HfTiSe3Te (P3m1)

This crystal was built from HfSnSe3Te (P3m1; itself made from HfSe2 by substitution) by replacing Sn by Ti.

Method
rVV10: plane-wave DFT (our DFT code), gave the structure
HSE06+D3(BJ): hybrid DFT (our DFT code), relaxed for itself
r2SCAN+D3(BJ): meta-GGA DFT (our DFT code), relaxed for itself

Computing times, on virtual CPUs of a shared Intel Xeon server
Method | k-points | One run
rVV10 (our DFT code) | 11×11×3 | 68 s on 1 CPU
r2SCAN+D3(BJ) (our DFT code) | 11×11×3 | 83 s on 1 CPU
HISS (our DFT code) | 6×6×2 | 1.8 min on 2 CPUs
HSE06+D3(BJ) (our DFT code) | 9×9×3 | 1.7 min on 6 CPUs
HSE06+D3(BJ) (VASP) | 6×6×2 | not given
PBEsol+DMFT (w2dynamics) | 10×10×4 | not given
One run is the wall time to compute the 6-atom cell from scratch, at fixed geometry with those k-points, plus any analysis of its bands, orbitals and charges, which differs between methods. DMFT's k-points and times are for primitive cells, which can have fewer atoms, and one run covers its bands and all the iterations of its loop.

HSE06+D3(BJ) (our DFT code): In tests on layered crystals, this functional made a layer's own lattice about 1% too small, and put the layers about 3% too close. HSE06+D3(BJ) tends to make a metal's bands too wide and its moments too large, so a GGA is often nearer to measurement. The density of states is a broadened average over interpolated bands, and can be 20% or more from the value at the Fermi level itself. The geometry comes from the rVV10 functional, which tends to make lattice constants too large, by up to about 3%.

Structure
{"space_group": "P3m1 (No. 156)", "abc_angstrom": [3.736, 3.736, 12.593], "angles": [90, 90, 120], "sites": [["Se", "1c", 0.6667, 0.3333, 0.387], ["Se", "1c", 0.6667, 0.3333, 0.8602], ["Se", "1b", 0.3333, 0.6667, 0.6233], ["Ti", "1a", 0, 0, 0.5052], ["Te", "1b", 0.3333, 0.6667, 0.1396], ["Hf", "1a", 0, 0, 0.9847]]}

Stability
At 0 K, rVV10 finds no imaginary vibration at the zone centre.

Properties
Property | Method and value
Formation energy (eV/atom) | rVV10 gives −1.019, HSE06+D3(BJ) gives −1.231, r2SCAN+D3(BJ) gives −1.248
Volume per atom (Å³) | rVV10 gives 25.37, HSE06+D3(BJ) gives 22.92, r2SCAN+D3(BJ) gives 24.72
Bulk modulus (GPa) | rVV10 gives 33, r2SCAN+D3(BJ) gives 33
Density of states at E_F (states/eV per atom) | rVV10 gives 0.37, HSE06+D3(BJ) gives 0.22, r2SCAN+D3(BJ) gives 0.28
Shear modulus (GPa) | rVV10 gives 20, r2SCAN+D3(BJ) gives 23

It has no band gap in rVV10. It has none in HSE06+D3(BJ) either. Dynamical mean-field theory (PBEsol+DMFT in w2dynamics; U = 3.7 eV and J = 0.57 eV on Ti d; a static U of 3 eV on Se p and 2 eV on Te p) describes the paramagnet at 600 K. Such results depend on U and J, and some true Mott insulators stay metals. The paramagnet is a Fermi liquid. It has a mass enhancement of 1.1 and no large unscreened d moment.